Relaxed structures: ZrAuCu

The outermost plane of Au on both faces of a (100) film of ZrAuCu was replaced by Ti, Ag or Pt. The film has 15 atoms in its cell. They relaxed, at the in-plane lattice that an earlier step gave it.

A (100) film of ZrAuCu, about 8 Å thick, relaxed in PBEsol:
15
Lattice="3.4083 0 0 0 8.6126 0 0 0 19.8141" pbc="T T F"
Au 1.704 1.452 6.592
Zr 1.704 4.269 6.631
Cu 1.704 7.254 6.638
Au 0 5.854 8.111
Zr 0 0.007 8.159
Cu 0 2.845 8.178
Au 1.704 1.521 9.907
Zr 1.704 4.312 9.907
Cu 1.704 7.17 9.907
Cu 0 2.845 11.636
Zr 0 0.007 11.655
Au 0 5.854 11.703
Au 1.704 1.452 13.222
Zr 1.704 4.269 13.183
Cu 1.704 7.254 13.176

A (100) film of ZrAuCu, about 8 Å thick, relaxed in r2SCAN:
15
Lattice="3.4083 0 0 0 8.6126 0 0 0 19.8141" pbc="T T F"
Au 1.704 1.447 6.521
Zr 1.704 4.271 6.539
Cu 1.704 7.248 6.575
Zr 0 0.009 8.121
Cu 0 2.86 8.146
Au 0 5.845 8.07
Au 1.704 1.516 9.907
Zr 1.704 4.315 9.907
Cu 1.704 7.173 9.907
Zr 0 0.009 11.693
Cu 0 2.86 11.668
Au 0 5.845 11.744
Cu 1.704 7.248 13.239
Au 1.704 1.447 13.293
Zr 1.704 4.271 13.275

A (100) film of ZrAuCu, about 8 Å thick, with Ti for the outermost Au, spin-polarized, relaxed in PBEsol:
15
Lattice="3.4083 0 0 0 8.6126 0 0 0 19.6289" pbc="T T F"
Zr 1.704 4.286 6.418
Ti 1.704 1.549 6.522
Cu 1.704 7.273 6.615
Cu 0 2.877 8.039
Au 0 5.77 8.012
Zr 0 8.587 8.2
Au 1.704 1.564 9.814
Zr 1.704 4.286 9.814
Cu 1.704 7.058 9.814
Zr 0 8.587 11.429
Cu 0 2.877 11.59
Au 0 5.77 11.617
Cu 1.704 7.273 13.013
Ti 1.704 1.549 13.106
Zr 1.704 4.286 13.211

A (100) film of ZrAuCu, about 8 Å thick, with Ti for the outermost Au, spin-polarized, relaxed in r2SCAN (doubtful):
15
Lattice="3.4083 0 0 0 8.6126 0 0 0 19.6289" pbc="T T F"
Ti 1.704 1.454 6.236
Zr 1.704 4.293 6.373
Cu 1.704 7.254 6.577
Cu 0 2.849 7.976
Au 0 5.798 8.043
Zr 0 0.028 8.075
Au 1.704 1.559 9.814
Zr 1.704 4.301 9.814
Cu 1.704 7.152 9.814
Zr 0 0.028 11.554
Au 0 5.798 11.586
Cu 0 2.849 11.653
Cu 1.704 7.254 13.052
Zr 1.704 4.293 13.256
Ti 1.704 1.454 13.393

A (100) film of ZrAuCu, about 8 Å thick, with Ag for the outermost Au, relaxed in PBEsol:
15
Lattice="3.4083 0 0 0 8.6126 0 0 0 19.6289" pbc="T T F"
Ag 1.704 1.429 6.345
Zr 1.704 4.296 6.646
Cu 1.704 7.259 6.577
Cu 0 2.792 8.037
Zr 0 0.02 8.08
Au 0 5.892 8.075
Au 1.704 1.517 9.814
Zr 1.704 4.275 9.814
Cu 1.704 7.196 9.814
Zr 0 0.02 11.548
Cu 0 2.792 11.592
Au 0 5.892 11.553
Zr 1.704 4.296 12.983
Cu 1.704 7.259 13.052
Ag 1.704 1.429 13.284

A (100) film of ZrAuCu, about 8 Å thick, with Ag for the outermost Au, relaxed in r2SCAN:
15
Lattice="3.4083 0 0 0 8.6126 0 0 0 19.6289" pbc="T T F"
Ag 1.704 1.42 6.249
Cu 1.704 7.254 6.518
Zr 1.704 4.3 6.551
Zr 0 0.023 8.041
Cu 0 2.81 7.995
Au 0 5.881 8.032
Au 1.704 1.515 9.814
Zr 1.704 4.278 9.814
Cu 1.704 7.194 9.814
Zr 0 0.023 11.588
Cu 0 2.81 11.633
Au 0 5.881 11.596
Zr 1.704 4.3 13.078
Cu 1.704 7.254 13.11
Ag 1.704 1.42 13.379

A (100) film of ZrAuCu, about 8 Å thick, with Pt for the outermost Au, spin-polarized, relaxed in PBEsol:
15
Lattice="3.4083 0 0 0 8.6126 0 0 0 19.6289" pbc="T T F"
Zr 1.704 4.181 6.466
Cu 1.704 7.284 6.499
Pt 1.704 1.505 6.693
Zr 0 0.017 8.045
Au 0 5.817 7.951
Cu 0 2.877 8.146
Au 1.704 1.501 9.814
Zr 1.704 4.35 9.814
Cu 1.704 7.153 9.814
Cu 0 2.877 11.483
Zr 0 0.017 11.584
Au 0 5.817 11.677
Pt 1.704 1.505 12.936
Cu 1.704 7.284 13.13
Zr 1.704 4.181 13.163

A (100) film of ZrAuCu, about 8 Å thick, with Pt for the outermost Au, spin-polarized, relaxed in r2SCAN (doubtful):
15
Lattice="3.4083 0 0 0 8.6126 0 0 0 19.6289" pbc="T T F"
Zr 1.704 4.189 6.371
Cu 1.704 7.285 6.436
Pt 1.704 1.48 6.624
Au 0 5.812 7.919
Zr 0 0.024 8.008
Cu 0 2.88 8.106
Au 1.704 1.501 9.814
Zr 1.704 4.359 9.814
Cu 1.704 7.163 9.814
Cu 0 2.88 11.522
Zr 0 0.024 11.621
Au 0 5.812 11.71
Pt 1.704 1.48 13.004
Cu 1.704 7.285 13.193
Zr 1.704 4.189 13.257
